Crystal record: CrIrCoSn (F-43m)

This crystal was derived from MnRhCoSn (F-43m) by replacing Rh by Ir, then replacing Mn by Cr.

Structure relaxed by PBEsol in the program VASP. Also run on that structure: r2SCAN (GPAW). Relaxed separately: the machine-learned potential SevenNet-0.

Computing times, on virtual CPUs of a shared AMD EPYC server
Method | k-points | One run
PBEsol (VASP) | 10×10×10 | not given
r2SCAN (GPAW) | 10×10×10 | 4.5 min on 8 CPUs
RPA@PBEsol (VASP) | n/a | not given
SevenNet-0 | n/a | under 1 s on 1 CPU
PBEsol+DMFT (w2dynamics) | 18×18×18 | not given
One run is the wall time to compute the 4-atom cell from scratch, at fixed geometry with those k-points, plus any analysis of its bands, orbitals and charges, which differs between methods. The RPA's time for a cell covers about twenty starts of its program, on the primitive cell and several k-meshes, which count as one run. DMFT's k-points and times are for primitive cells, which can have fewer atoms, and one run covers its bands and all the iterations of its loop.

The Fermi velocity is from interpolated bands, which at times puts it 10 to 20% too low. The density of states is a broadened average over interpolated bands, and can be 20% or more from the value at the Fermi level itself. Bulk CrIrCoSn was computed with parallel spins. At its relaxed geometry under PBEsol, the lower of two antiparallel starts ends about 55 meV per magnetic atom higher, and no other order was tried.

{"space_group": "F-43m (No. 216)", "abc_angstrom": [6.11, 6.11, 6.11], "angles": [90, 90, 90], "sites": [["Cr", "4a", 0, 0, 0], ["Co", "4c", 0.25, 0.25, 0.25], ["Ir", "4d", 0.25, 0.25, 0.75], ["Sn", "4b", 0, 0, 0.5]]}

Property | Method and value
Formation energy (eV/atom) | PBEsol gives 0.009, SevenNet-0 gives −0.045
Spin moment per atom (μB) | PBEsol gives 1.00, r2SCAN gives 1.01
Volume per atom (Å³) | PBEsol gives 14.26, SevenNet-0 gives 14.87
Density of states at E_F (states/eV per atom) | PBEsol gives 0.72, r2SCAN gives 0.52
Mean Fermi velocity (10⁵ m/s) | PBEsol gives 1.9, r2SCAN gives 2.1

It has no band gap in PBEsol, and the states at the Fermi level are mainly Cr d and Ir d. Dynamical mean-field theory (PBEsol+DMFT in w2dynamics; U = 7.3 eV and J = 0.88 eV on Co d; U = 4.5 eV and J = 0.7 eV on Cr d) describes the paramagnet at 600 K. Such results depend on U and J. The paramagnet is a bad metal, in which d electrons of Cr scatter too strongly to form quasiparticles, so it has no mass enhancement. It has unscreened d moments of up to 3.5 μB.

At 0 K, SevenNet-0 finds it unstable, with imaginary vibration at the zone centre (down to 27i cm⁻¹). The RPA's numerical error is about 5 meV per atom in a crystal with a clear gap and 15 in one without (40 in a magnetic metal), or at times three times that, so it doesn't resolve smaller differences. Its formation energies count from magnetic elements whose own energies can be 0.1 to 0.2 eV per atom off. In RPA@PBEsol (VASP), at the PBEsol geometry and so with some strain energy, this crystal's formation energy from the elements is −0.069 eV/atom.